Relaxed structures from a DFT study of Er on Ge's site in Ge (Fd-3m)

They can include metastable forms and reference structures, such as a clean host or a free molecule. Learned potentials proposed many of the starting structures, and made any amorphous part.

A periodic cell (ErGe127, charge -1), relaxed in r2SCAN:
128
Lattice="11.353 -11.353 0 11.353 0 11.353 0 -11.353 11.353" pbc="T T T"
Er 11.074 -11.635 1.747
Ge 10.7 -9.02 2.062
Ge 7.776 -6.366 2.145
Ge 4.988 -3.578 2.146
Ge 2.334 -0.657 2.065
Ge 12.216 -13.528 3.59
Ge 9.182 -10.488 3.588
Ge 6.361 -7.8 3.563
Ge 3.553 -4.993 3.563
Ge 10.664 -12.042 4.941
Ge 13.486 -9.222 4.944
Ge 7.723 -9.198 5.05
Ge 4.942 -6.412 5.003
Ge 10.636 -6.363 5.001
Ge 7.797 -3.557 4.979
Ge 4.992 -0.718 5.002
Ge 2.156 -3.631 5.051
Ge 9.235 -13.471 6.358
Ge 14.909 -13.489 6.416
Ge 6.327 -10.65 6.45
Ge 12.076 -10.631 6.386
Ge 3.525 -7.828 6.438
Ge 9.217 -7.798 6.415
Ge 6.375 -4.979 6.404
Ge 12.055 -16.38 6.451
Ge 10.641 -14.893 7.794
Ge 7.813 -12.066 7.794
Ge 13.478 -12.062 7.811
Ge 10.644 -9.228 7.81
Ge 16.32 -9.219 7.803
Ge 7.774 -6.408 7.831
Ge 13.487 -6.386 7.803
Ge 4.947 -3.579 7.831
Ge 10.635 -3.567 7.795
Ge 7.788 -0.718 7.795
Ge 4.878 -9.277 7.89
Ge 2.077 -6.475 7.891
Ge 14.879 -16.364 9.245
Ge 9.223 -16.31 9.217
Ge 6.396 -13.484 9.219
Ge 12.061 -13.484 9.232
Ge 17.721 -13.488 9.224
Ge 9.22 -10.644 9.231
Ge 14.902 -10.639 9.227
Ge 6.339 -7.826 9.245
Ge 12.067 -7.804 9.228
Ge 9.217 -4.987 9.224
Ge 12.092 -19.295 9.374
Ge 3.41 -10.614 9.371
Ge 10.747 -0.609 10.464
Ge 10.647 -17.735 10.61
Ge 7.804 -14.903 10.641
Ge 13.475 -14.914 10.644
Ge 4.969 -12.058 10.611
Ge 10.64 -12.064 10.645
Ge 16.318 -12.06 10.645
Ge 7.789 -9.23 10.643
Ge 13.481 -9.226 10.643
Ge 19.183 -9.217 10.634
Ge 10.645 -6.39 10.646
Ge 16.323 -6.384 10.637
Ge 7.733 -3.62 10.623
Ge 13.49 -3.526 10.635
Ge 4.881 -6.47 10.688
Ge 1.747 -9.607 11.003
Ge 20.555 -13.504 11.895
Ge 14.754 -19.303 12.011
Ge 9.184 -19.075 12.062
Ge 17.681 -16.378 12.06
Ge 6.383 -16.324 12.072
Ge 12.056 -16.334 12.07
Ge 3.631 -13.523 12.063
Ge 9.22 -13.486 12.071
Ge 14.895 -13.485 12.06
Ge 6.371 -10.65 12.071
Ge 12.061 -10.644 12.07
Ge 17.747 -10.63 12.051
Ge 9.218 -7.811 12.06
Ge 14.903 -7.803 12.06
Ge 12.076 -4.961 12.051
Ge 13.506 -17.75 13.465
Ge 10.643 -14.906 13.48
Ge 16.325 -14.898 13.473
Ge 7.8 -12.063 13.48
Ge 13.48 -12.068 13.483
Ge 19.186 -12.044 13.458
Ge 4.954 -9.2 13.465
Ge 10.637 -9.224 13.484
Ge 16.319 -9.226 13.476
Ge 7.806 -6.382 13.474
Ge 13.48 -6.389 13.476
Ge 10.662 -3.52 13.457
Ge 14.976 -22.001 14.945
Ge 17.741 -19.16 14.893
Ge 12.06 -19.085 14.944
Ge 9.221 -16.316 14.914
Ge 14.9 -16.317 14.892
Ge 20.588 -16.299 14.881
Ge 6.391 -13.487 14.915
Ge 12.054 -13.486 14.909
Ge 17.76 -13.47 14.882
Ge 9.221 -10.651 14.909
Ge 14.898 -10.639 14.903
Ge 12.067 -7.808 14.904
Ge 16.322 -17.737 16.307
Ge 13.482 -14.906 16.315
Ge 19.16 -14.899 16.306
Ge 10.645 -12.061 16.329
Ge 16.33 -12.06 16.305
Ge 7.801 -9.226 16.316
Ge 13.478 -9.229 16.329
Ge 10.645 -6.375 16.304
Ge 14.9 -19.159 17.734
Ge 20.579 -19.151 17.723
Ge 17.738 -16.321 17.735
Ge 9.219 -13.488 17.744
Ge 14.909 -13.481 17.723
Ge 17.741 -21.999 17.754
Ge 12.061 -16.319 17.753
Ge 12.06 -10.646 17.759
Ge 19.162 -17.736 19.146
Ge 16.323 -14.898 19.147
Ge 13.52 -12.055 19.153
Ge 10.652 -9.185 19.154
Ge 20.556 -21.99 20.509
Ge 12.07 -13.506 20.509
Ge 17.746 -19.158 20.579
Ge 14.902 -16.314 20.58

A periodic cell (ErGe53, charge -1), relaxed in r2SCAN:
54
Lattice="8.5147 -8.5147 0 8.5147 0 8.5147 0 -8.5147 8.5147" pbc="T T T"
Er 8.567 -8.57 0.484
Ge 7.884 -6.373 1.993
Ge 2.23 -0.646 2.021
Ge 5.057 -3.496 2.16
Ge 9.339 -10.599 3.501
Ge 6.442 -7.73 3.509
Ge 3.608 -4.942 3.543
Ge 7.868 -9.191 4.89
Ge 10.69 -6.377 4.898
Ge 4.987 -6.396 4.961
Ge 2.158 -3.553 4.956
Ge 7.912 -3.559 4.972
Ge 5.022 -0.642 5
Ge 6.456 -10.604 6.331
Ge 9.277 -7.785 6.348
Ge 9.293 -13.503 6.394
Ge 12.1 -10.64 6.378
Ge 3.549 -7.776 6.391
Ge 6.422 -4.967 6.373
Ge 7.016 -1.542 6.956
Ge 7.847 -12.05 7.744
Ge 5.013 -9.211 7.744
Ge 10.676 -9.214 7.776
Ge 1.889 -6.653 7.848
Ge 7.847 -6.389 7.777
Ge 13.522 -6.3 7.83
Ge 4.888 -3.666 7.808
Ge 10.772 -3.552 7.828
Ge 11.934 -13.651 9.142
Ge 9.261 -10.646 9.203
Ge 6.418 -7.803 9.208
Ge 12.103 -7.786 9.199
Ge 9.282 -4.967 9.2
Ge 6.438 -13.408 9.254
Ge 14.828 -10.758 9.257
Ge 3.664 -10.629 9.252
Ge 10.665 -12.118 10.582
Ge 7.844 -9.223 10.621
Ge 13.504 -9.207 10.641
Ge 4.958 -6.392 10.593
Ge 10.694 -6.376 10.638
Ge 7.869 -3.557 10.641
Ge 12.096 -16.339 12.048
Ge 9.235 -13.521 12.014
Ge 14.918 -13.497 12.018
Ge 12.077 -10.677 12.008
Ge 6.464 -10.607 12.124
Ge 9.265 -7.805 12.054
Ge 13.539 -12.042 13.434
Ge 10.713 -9.231 13.441
Ge 7.85 -6.352 13.445
Ge 14.965 -16.21 14.946
Ge 12.12 -13.469 14.86
Ge 9.37 -10.649 14.926

A periodic cell (ErGe53, charge +1), relaxed in HSE06:
54
Lattice="8.5147 -8.5147 0 8.5147 0 8.5147 0 -8.5147 8.5147" pbc="T T T"
Er 9.211 -7.791 1.758
Ge 4.982 -3.56 2.2
Ge 7.331 -5.91 2.291
Ge 2.577 -1.156 2.251
Ge 9.253 -10.737 3.523
Ge 6.279 -7.774 3.53
Ge 3.512 -5.005 3.555
Ge 7.857 -9.17 4.847
Ge 10.593 -6.442 4.844
Ge 4.889 -6.389 5.039
Ge 2.13 -3.615 5.027
Ge 7.808 -3.47 5.044
Ge 5.042 -0.709 5.033
Ge 6.41 -10.616 6.247
Ge 9.237 -13.563 6.446
Ge 12.074 -10.653 6.371
Ge 9.225 -7.804 6.354
Ge 6.376 -4.958 6.374
Ge 3.46 -7.798 6.46
Ge 7.85 -11.981 7.697
Ge 5.04 -9.192 7.707
Ge 13.409 -6.42 7.7
Ge 10.616 -3.623 7.706
Ge 10.648 -9.224 7.755
Ge 7.805 -6.384 7.758
Ge 4.964 -3.551 7.802
Ge 1.936 -6.571 7.977
Ge 7.989 -0.524 7.983
Ge 6.259 -13.343 8.978
Ge 3.701 -10.793 8.997
Ge 12.018 -13.524 9.122
Ge 14.942 -10.605 9.121
Ge 9.227 -10.617 9.201
Ge 6.409 -7.806 9.2
Ge 12.043 -7.8 9.199
Ge 9.227 -4.987 9.2
Ge 10.666 -12.05 10.565
Ge 7.824 -9.205 10.62
Ge 13.474 -9.242 10.563
Ge 4.974 -6.367 10.565
Ge 10.626 -6.403 10.619
Ge 7.786 -3.556 10.566
Ge 12.163 -16.356 12.037
Ge 14.914 -13.496 12.022
Ge 9.198 -13.376 12.045
Ge 12.05 -10.625 12.026
Ge 6.43 -10.606 12.073
Ge 9.226 -7.804 12.075
Ge 13.483 -12.062 13.388
Ge 10.647 -9.227 13.476
Ge 7.802 -6.382 13.471
Ge 12.038 -13.508 14.758
Ge 14.988 -16.33 14.966
Ge 9.221 -10.557 14.977

A periodic cell (ErGe53, charge -1), relaxed in HSE06:
54
Lattice="8.5147 -8.5147 0 8.5147 0 8.5147 0 -8.5147 8.5147" pbc="T T T"
Er 8.662 -7.273 1.464
Ge 4.984 -3.573 2.028
Ge 2.11 -0.666 2.021
Ge 6.911 -5.484 3.035
Ge 9.323 -10.687 3.494
Ge 3.601 -5.008 3.514
Ge 6.396 -7.904 3.555
Ge 7.891 -9.296 4.926
Ge 10.731 -6.472 4.935
Ge 2.165 -3.609 4.918
Ge 5.042 -0.75 4.914
Ge 4.932 -6.464 5.008
Ge 7.89 -3.532 5.001
Ge 6.397 -10.65 6.346
Ge 12.104 -10.678 6.329
Ge 9.293 -13.522 6.36
Ge 9.256 -7.833 6.369
Ge 6.418 -5.001 6.362
Ge 3.48 -7.815 6.451
Ge 7.855 -12.067 7.717
Ge 13.49 -6.441 7.712
Ge 10.683 -9.265 7.762
Ge 4.969 -9.238 7.771
Ge 7.831 -6.413 7.783
Ge 4.994 -3.577 7.766
Ge 10.663 -3.552 7.772
Ge 1.951 -6.532 7.892
Ge 7.955 -0.539 7.875
Ge 6.443 -13.542 9.098
Ge 12.05 -13.541 9.105
Ge 14.967 -10.634 9.098
Ge 9.242 -10.665 9.197
Ge 3.539 -10.634 9.2
Ge 6.401 -7.831 9.202
Ge 12.085 -7.822 9.193
Ge 9.25 -4.981 9.2
Ge 10.696 -12.088 10.575
Ge 13.515 -9.274 10.566
Ge 7.823 -9.249 10.614
Ge 4.962 -6.398 10.585
Ge 10.665 -6.405 10.611
Ge 7.826 -3.536 10.585
Ge 12.126 -16.411 12.019
Ge 14.928 -13.501 11.995
Ge 6.431 -10.714 12.027
Ge 12.08 -10.651 12.042
Ge 9.238 -7.819 12.042
Ge 9.339 -13.512 12.063
Ge 13.513 -12.084 13.422
Ge 7.815 -6.388 13.447
Ge 10.658 -9.236 13.458
Ge 14.946 -16.384 14.866
Ge 12.084 -13.487 14.86
Ge 9.24 -10.588 14.958

A periodic cell (ErGe53, charge -2, net moment 1 μB), relaxed in HSE06:
54
Lattice="8.5147 -8.5147 0 8.5147 0 8.5147 0 -8.5147 8.5147" pbc="T T T"
Er 8.54 -7.151 1.471
Ge 4.984 -3.576 2.024
Ge 2.021 -0.584 1.952
Ge 6.901 -5.476 3.048
Ge 9.33 -10.646 3.481
Ge 3.596 -4.99 3.528
Ge 6.4 -7.905 3.588
Ge 7.879 -9.295 4.932
Ge 10.736 -6.46 4.935
Ge 2.143 -3.592 4.915
Ge 5.026 -0.729 4.907
Ge 4.941 -6.446 5.013
Ge 7.874 -3.545 5
Ge 12.101 -10.673 6.333
Ge 9.306 -13.528 6.377
Ge 6.408 -10.645 6.358
Ge 9.253 -7.825 6.367
Ge 6.398 -4.98 6.39
Ge 3.489 -7.809 6.454
Ge 7.85 -12.076 7.72
Ge 13.502 -6.438 7.707
Ge 10.679 -9.258 7.77
Ge 4.964 -9.247 7.778
Ge 7.825 -6.406 7.79
Ge 4.984 -3.559 7.803
Ge 10.668 -3.548 7.776
Ge 1.937 -6.57 7.918
Ge 8 -0.519 7.902
Ge 6.442 -13.551 9.082
Ge 12.033 -13.545 9.113
Ge 14.976 -10.609 9.108
Ge 9.236 -10.669 9.202
Ge 3.51 -10.612 9.226
Ge 6.391 -7.826 9.21
Ge 12.092 -7.813 9.197
Ge 9.246 -4.972 9.208
Ge 10.684 -12.094 10.593
Ge 13.523 -9.26 10.584
Ge 7.816 -9.248 10.622
Ge 4.949 -6.394 10.6
Ge 10.665 -6.399 10.62
Ge 7.823 -3.522 10.598
Ge 12.083 -16.422 11.999
Ge 14.923 -13.494 12.006
Ge 6.414 -10.71 12.036
Ge 12.078 -10.648 12.036
Ge 9.337 -13.525 12.088
Ge 9.236 -7.817 12.052
Ge 13.504 -12.079 13.439
Ge 10.66 -9.241 13.467
Ge 7.812 -6.384 13.462
Ge 14.957 -16.402 14.882
Ge 12.075 -13.502 14.874
Ge 9.23 -10.6 14.96

A periodic cell (ErGe53, charge +1), relaxed in DD-RSH-CAM:
54
Lattice="8.5147 -8.5147 0 8.5147 0 8.5147 0 -8.5147 8.5147" pbc="T T T"
Er 9.211 -7.79 1.808
Ge 4.983 -3.56 2.198
Ge 7.315 -5.894 2.293
Ge 2.593 -1.172 2.25
Ge 9.254 -10.738 3.52
Ge 6.277 -7.774 3.528
Ge 3.512 -5.005 3.555
Ge 7.862 -9.165 4.838
Ge 10.588 -6.447 4.834
Ge 4.886 -6.392 5.043
Ge 2.127 -3.619 5.03
Ge 7.812 -3.466 5.048
Ge 5.045 -0.706 5.036
Ge 6.415 -10.611 6.24
Ge 12.074 -10.653 6.37
Ge 9.225 -7.803 6.355
Ge 6.375 -4.957 6.372
Ge 9.241 -13.572 6.453
Ge 3.45 -7.794 6.467
Ge 7.854 -11.978 7.691
Ge 5.043 -9.188 7.701
Ge 13.406 -6.423 7.693
Ge 10.613 -3.627 7.699
Ge 10.649 -9.224 7.755
Ge 7.804 -6.383 7.758
Ge 4.964 -3.551 7.803
Ge 1.914 -6.591 7.996
Ge 8.009 -0.504 8.003
Ge 6.251 -13.334 8.964
Ge 3.711 -10.804 8.982
Ge 12.01 -13.532 9.111
Ge 14.95 -10.597 9.11
Ge 9.228 -10.618 9.202
Ge 6.408 -7.805 9.201
Ge 12.044 -7.801 9.2
Ge 9.226 -4.986 9.2
Ge 10.67 -12.054 10.562
Ge 7.825 -9.205 10.621
Ge 13.478 -9.246 10.559
Ge 4.97 -6.363 10.561
Ge 10.625 -6.404 10.619
Ge 7.783 -3.552 10.563
Ge 12.164 -16.357 12.034
Ge 14.914 -13.496 12.021
Ge 9.197 -13.374 12.043
Ge 12.051 -10.626 12.024
Ge 6.43 -10.606 12.073
Ge 9.226 -7.804 12.077
Ge 13.483 -12.062 13.389
Ge 10.648 -9.227 13.477
Ge 7.801 -6.381 13.472
Ge 12.033 -13.512 14.75
Ge 14.997 -16.334 14.973
Ge 9.217 -10.547 14.984

A periodic cell (ErGe53, charge -1), relaxed in DD-RSH-CAM:
54
Lattice="8.5147 -8.5147 0 8.5147 0 8.5147 0 -8.5147 8.5147" pbc="T T T"
Er 8.652 -7.266 1.491
Ge 4.987 -3.577 2.024
Ge 2.106 -0.66 1.999
Ge 6.9 -5.473 3.048
Ge 9.329 -10.682 3.486
Ge 3.602 -5.006 3.514
Ge 6.396 -7.903 3.556
Ge 7.896 -9.295 4.922
Ge 10.732 -6.477 4.932
Ge 2.161 -3.61 4.917
Ge 5.044 -0.747 4.912
Ge 4.93 -6.463 5.01
Ge 7.89 -3.531 5.003
Ge 12.105 -10.679 6.326
Ge 6.399 -10.649 6.345
Ge 9.298 -13.529 6.366
Ge 9.255 -7.832 6.371
Ge 6.416 -4.999 6.364
Ge 3.476 -7.813 6.455
Ge 7.858 -12.068 7.716
Ge 13.491 -6.444 7.711
Ge 10.684 -9.267 7.762
Ge 4.97 -9.237 7.769
Ge 7.829 -6.411 7.784
Ge 4.993 -3.576 7.769
Ge 10.662 -3.553 7.771
Ge 1.935 -6.553 7.905
Ge 7.976 -0.524 7.887
Ge 6.452 -13.552 9.101
Ge 12.043 -13.549 9.095
Ge 14.975 -10.627 9.088
Ge 9.241 -10.665 9.198
Ge 3.542 -10.637 9.197
Ge 6.4 -7.83 9.204
Ge 12.084 -7.822 9.194
Ge 9.249 -4.981 9.201
Ge 10.697 -12.092 10.571
Ge 13.52 -9.275 10.561
Ge 7.821 -9.249 10.617
Ge 4.957 -6.396 10.583
Ge 10.664 -6.404 10.613
Ge 7.825 -3.531 10.582
Ge 12.123 -16.416 12.011
Ge 14.929 -13.501 11.992
Ge 6.429 -10.717 12.027
Ge 12.08 -10.651 12.039
Ge 9.236 -7.818 12.044
Ge 9.338 -13.515 12.062
Ge 13.514 -12.084 13.421
Ge 10.658 -9.236 13.458
Ge 7.814 -6.386 13.451
Ge 14.953 -16.389 14.871
Ge 12.083 -13.488 14.859
Ge 9.238 -10.585 14.961

A periodic cell (ErGe53, charge -2, net moment 1 μB), relaxed in DD-RSH-CAM:
54
Lattice="8.5147 -8.5147 0 8.5147 0 8.5147 0 -8.5147 8.5147" pbc="T T T"
Er 8.532 -7.147 1.487
Ge 2.014 -0.575 1.926
Ge 4.984 -3.576 2.019
Ge 6.888 -5.463 3.062
Ge 9.339 -10.641 3.469
Ge 3.596 -4.986 3.527
Ge 6.398 -7.901 3.592
Ge 7.887 -9.296 4.926
Ge 10.738 -6.467 4.93
Ge 2.139 -3.592 4.914
Ge 5.028 -0.725 4.905
Ge 4.936 -6.442 5.018
Ge 7.873 -3.542 5.003
Ge 12.103 -10.673 6.33
Ge 9.313 -13.536 6.385
Ge 6.412 -10.644 6.357
Ge 9.254 -7.825 6.368
Ge 6.396 -4.976 6.395
Ge 3.486 -7.811 6.457
Ge 7.853 -12.078 7.72
Ge 13.505 -6.442 7.706
Ge 10.68 -9.26 7.769
Ge 4.966 -9.247 7.777
Ge 7.825 -6.406 7.791
Ge 4.982 -3.557 7.808
Ge 10.668 -3.55 7.775
Ge 1.926 -6.592 7.93
Ge 8.023 -0.509 7.912
Ge 6.448 -13.557 9.086
Ge 12.025 -13.554 9.104
Ge 14.986 -10.602 9.098
Ge 9.235 -10.668 9.203
Ge 3.509 -10.611 9.223
Ge 6.389 -7.825 9.211
Ge 12.091 -7.812 9.197
Ge 9.245 -4.972 9.209
Ge 10.683 -12.099 10.589
Ge 13.529 -9.259 10.579
Ge 7.815 -9.247 10.623
Ge 4.944 -6.392 10.599
Ge 10.664 -6.398 10.621
Ge 7.823 -3.517 10.597
Ge 12.078 -16.43 11.988
Ge 14.923 -13.493 12.005
Ge 6.411 -10.712 12.036
Ge 12.079 -10.648 12.031
Ge 9.333 -13.527 12.09
Ge 9.234 -7.815 12.055
Ge 13.504 -12.078 13.44
Ge 10.661 -9.242 13.465
Ge 7.81 -6.382 13.467
Ge 14.965 -16.409 14.888
Ge 12.074 -13.505 14.874
Ge 9.232 -10.598 14.963
